Relaxed structures: ZrNiSn

The amount of Cu in ZrNiSn was varied, by putting it in place of one Ni atom in cells of 24 and 12 atoms. In each cell the atoms and the lattice relaxed.

Cu substituting for Ni in ZrNiSn (F-43m), 12.5% Cu, spin-polarized, relaxed in PBEsol (VASP):
{"group": "F-43m", "cell": {"a": 12.16}, "sites": [["Cu", "4d", 0.25, 0.25, 0.75], ["Ni", "4c", 0.25, 0.25, 0.25], ["Ni", "24f", 0, 0, 0.2505], ["Sn", "16e", 0.1242, 0.1242, 0.8758], ["Sn", "16e", 0.1256, 0.1256, 0.3744], ["Zr", "16e", 0.1227, 0.1227, 0.6227], ["Zr", "16e", 0.1252, 0.1252, 0.1252]]}

Cu substituting for Ni in ZrNiSn (F-43m), 25% Cu, spin-polarized, relaxed in PBEsol (VASP):
{"group": "P-43m", "cell": {"a": 6.091}, "sites": [["Cu", "1a", 0, 0, 0], ["Ni", "3c", 0, 0.5, 0.5], ["Sn", "4e", 0.2496, 0.2496, 0.2496], ["Zr", "4e", 0.2553, 0.2553, 0.7447]]}
